Relaxed structures: Nb3Sn

In Nb3Sn, one Sn atom in 8 was replaced by Mo, Ag or Au. All runs used one cell of 32 atoms, in which the atoms and the lattice relaxed.

Mo substituting for Sn in Nb3Sn (Pm-3n), 1 in 8, relaxed in r2SCAN:
{"group": "Im-3", "cell": {"a": 10.578}, "sites": [["Mo", "2a", 0, 0, 0], ["Nb", "24g", 0, 0.2468, 0.1219], ["Nb", "24g", 0, 0.2482, 0.375], ["Sn", "6b", 0, 0, 0.5], ["Sn", "8c", 0.25, 0.25, 0.25]]}

Mo substituting for Sn in Nb3Sn (Pm-3n), 1 in 8, relaxed in PBEsol:
{"group": "Im-3", "cell": {"a": 10.489}, "sites": [["Mo", "2a", 0, 0, 0], ["Nb", "24g", 0, 0.2466, 0.1221], ["Nb", "24g", 0, 0.2484, 0.3751], ["Sn", "6b", 0, 0, 0.5], ["Sn", "8c", 0.25, 0.25, 0.25]]}

Mo substituting for Sn in Nb3Sn (Pm-3n), 1 in 8, relaxed in r2SCAN+SOC:
{"group": "Im-3", "cell": {"a": 10.577}, "sites": [["Mo", "2a", 0, 0, 0], ["Nb", "24g", 0, 0.247, 0.1218], ["Nb", "24g", 0, 0.2482, 0.3751], ["Sn", "6b", 0, 0, 0.5], ["Sn", "8c", 0.25, 0.25, 0.25]]}

Mo substituting for Sn in Nb3Sn (Pm-3n), 1 in 8, relaxed in HSE06:
{"group": "Im-3", "cell": {"a": 10.535}, "sites": [["Mo", "2a", 0, 0, 0], ["Nb", "24g", 0, 0.2471, 0.1214], ["Nb", "24g", 0, 0.2478, 0.3745], ["Sn", "6b", 0, 0, 0.5], ["Sn", "8c", 0.25, 0.25, 0.25]]}

Ag substituting for Sn in Nb3Sn (Pm-3n), 1 in 8, relaxed in r2SCAN:
{"group": "Im-3", "cell": {"a": 10.59}, "sites": [["Ag", "2a", 0, 0, 0], ["Nb", "24g", 0, 0.249, 0.3732], ["Nb", "24g", 0, 0.2505, 0.1232], ["Sn", "6b", 0, 0, 0.5], ["Sn", "8c", 0.25, 0.25, 0.25]]}

Ag substituting for Sn in Nb3Sn (Pm-3n), 1 in 8, relaxed in PBEsol:
{"group": "Im-3", "cell": {"a": 10.498}, "sites": [["Ag", "2a", 0, 0, 0], ["Nb", "24g", 0, 0.249, 0.3731], ["Nb", "24g", 0, 0.2497, 0.1238], ["Sn", "6b", 0, 0, 0.5], ["Sn", "8c", 0.25, 0.25, 0.25]]}

Ag substituting for Sn in Nb3Sn (Pm-3n), 1 in 8, relaxed in r2SCAN+SOC:
{"group": "Im-3", "cell": {"a": 10.588}, "sites": [["Ag", "2a", 0, 0, 0], ["Nb", "24g", 0, 0.2486, 0.3732], ["Nb", "24g", 0, 0.2507, 0.1232], ["Sn", "6b", 0, 0, 0.5], ["Sn", "8c", 0.25, 0.25, 0.25]]}

Ag substituting for Sn in Nb3Sn (Pm-3n), 1 in 8, relaxed in HSE06:
{"group": "Im-3", "cell": {"a": 10.553}, "sites": [["Ag", "2a", 0, 0, 0], ["Nb", "24g", 0, 0.2477, 0.3729], ["Nb", "24g", 0, 0.253, 0.1223], ["Sn", "6b", 0, 0, 0.5], ["Sn", "8c", 0.25, 0.25, 0.25]]}

Au substituting for Sn in Nb3Sn (Pm-3n), 1 in 8, relaxed in r2SCAN:
{"group": "Im-3", "cell": {"a": 10.586}, "sites": [["Au", "2a", 0, 0, 0], ["Nb", "24g", 0, 0.2485, 0.3729], ["Nb", "24g", 0, 0.2498, 0.1228], ["Sn", "6b", 0, 0, 0.5], ["Sn", "8c", 0.25, 0.25, 0.25]]}

Au substituting for Sn in Nb3Sn (Pm-3n), 1 in 8, relaxed in PBEsol:
{"group": "Im-3", "cell": {"a": 10.494}, "sites": [["Au", "2a", 0, 0, 0], ["Nb", "24g", 0, 0.2487, 0.3731], ["Nb", "24g", 0, 0.2489, 0.1234], ["Sn", "6b", 0, 0, 0.5], ["Sn", "8c", 0.25, 0.25, 0.25]]}

Au substituting for Sn in Nb3Sn (Pm-3n), 1 in 8, relaxed in r2SCAN+SOC:
{"group": "Im-3", "cell": {"a": 10.584}, "sites": [["Au", "2a", 0, 0, 0], ["Nb", "24g", 0, 0.2482, 0.373], ["Nb", "24g", 0, 0.2497, 0.1227], ["Sn", "6b", 0, 0, 0.5], ["Sn", "8c", 0.25, 0.25, 0.25]]}

Au substituting for Sn in Nb3Sn (Pm-3n), 1 in 8, relaxed in HSEsol:
{"group": "Im-3", "cell": {"a": 10.473}, "sites": [["Au", "2a", 0, 0, 0], ["Nb", "24g", 0, 0.2476, 0.3726], ["Nb", "24g", 0, 0.251, 0.122], ["Sn", "6b", 0, 0, 0.5], ["Sn", "8c", 0.25, 0.25, 0.25]]}

Au substituting for Sn in Nb3Sn (Pm-3n), 1 in 8, relaxed in HSE06:
{"group": "Im-3", "cell": {"a": 10.548}, "sites": [["Au", "2a", 0, 0, 0], ["Nb", "24g", 0, 0.2472, 0.3724], ["Nb", "24g", 0, 0.2515, 0.122], ["Sn", "6b", 0, 0, 0.5], ["Sn", "8c", 0.25, 0.25, 0.25]]}
